Computed properties of Pd5CuCd4 (P4/mmm)

Pd5CuCd4 was built from Pd5CuIn4 (P4/mmm) by replacing In by Cd.

Method
r2SCAN: meta-GGA DFT (VASP), gave the structure
PBEsol: plane-wave DFT (Quantum ESPRESSO), relaxed for itself
PET-OMat-S: machine-learned potential, relaxed for itself

Computing times, on virtual CPUs of a shared AMD EPYC server
Method | k-points | One run
r2SCAN (VASP) | 10×10×2 | not given
r2SCAN (GPAW) | 10×10×2 | 7.2 min on 8 CPUs
PBEsol (Quantum ESPRESSO) | 10×10×2 | not given
PET-OMat-S | n/a | under 1 s on 1 CPU
One run is the wall time to compute the 10-atom cell from scratch, at fixed geometry with those k-points, plus any analysis of its bands, orbitals and charges, which differs between methods.

The density of states is a broadened average over interpolated bands, and can be 20% or more from the value at the Fermi level itself.

Structure
The crystal is tetragonal (P4/mmm). Its primitive cell in JSON:
{"lattice_angstrom": [[3.0359, 0.0, 0.0], [0.0, 3.0359, 0.0], [0.0, 0.0, 17.652]], "species": ["Cu", "Pd", "Pd", "Pd", "Pd", "Pd", "Cd", "Cd", "Cd", "Cd"], "fractional": [[0.5, 0.5, 0.5], [0.0, 0.0, 0.0], [0.0, 0.0, 0.2095], [0.0, 0.0, 0.7905], [0.0, 0.0, 0.4169], [0.0, 0.0, 0.5831], [0.5, 0.5, 0.1048], [0.5, 0.5, 0.8952], [0.5, 0.5, 0.3139], [0.5, 0.5, 0.6861]]}

Properties
Method | Formation energy (eV/atom) | Volume per atom (Å³) | Bulk modulus (GPa) | Density of states at E_F (states/eV per atom)
r2SCAN | −0.384 | 16.27 | n/a | 0.27
PBEsol | −0.364 | 15.73 | n/a | 0.27
PET-OMat-S | −0.358 | 16.75 | 116 | n/a

It has no band gap in r2SCAN. With 13×13×3 k-points in place of 10×10×2, r2SCAN gives a density of states at E_F of 0.24 states/eV per atom.

Stability
At 0 K, PET-OMat-S finds no imaginary vibration in a supercell of 40 atoms.